Relaxed structures: NbWTe4

A uniaxial stress strained a sheet of NbWTe4 along a shortest lattice vector. Positive strain is tensile. The atoms and the rest of the lattice relaxed, so that the only stress is the imposed one.

A sheet of NbWTe4, +1% uniaxial strain along a shortest lattice vector, relaxed in LDA (VASP):
6
Lattice="3.5472 0 0 0 6.0685 0 0 0 16.7557" pbc="T T F"
Te 0 2.055 6.472
Te 1.774 5.055 6.619
Nb 1.774 1.132 8.38
W 0 3.958 8.38
Te 1.774 5.055 10.141
Te 0 2.055 10.287

A sheet of NbWTe4, +2% uniaxial strain along a shortest lattice vector, relaxed in LDA (VASP):
6
Lattice="3.5823 0 0 0 6.0544 0 0 0 16.7557" pbc="T T F"
Te 0 2.048 6.479
Te 1.791 5.041 6.623
Nb 1.791 1.133 8.38
W 0 3.953 8.38
Te 1.791 5.041 10.136
Te 0 2.048 10.281

A sheet of NbWTe4, +3% uniaxial strain along a shortest lattice vector, relaxed in LDA (VASP):
6
Lattice="3.6174 0 0 0 6.0424 0 0 0 16.7557" pbc="T T F"
Te 0 2.041 6.486
Te 1.809 5.029 6.628
Nb 1.809 1.135 8.38
W 0 3.95 8.38
Te 1.809 5.029 10.132
Te 0 2.041 10.273

A sheet of NbWTe4, +3% uniaxial strain along a shortest lattice vector, other dimensions held, relaxed in LDA (VASP):
6
Lattice="3.6174 0 0 0 6.0849 0 0 0 16.7557" pbc="T T F"
Te 0 2.057 6.492
Te 1.809 5.065 6.633
Nb 1.809 1.142 8.38
W 0 3.975 8.38
Te 1.809 5.065 10.126
Te 0 2.057 10.267
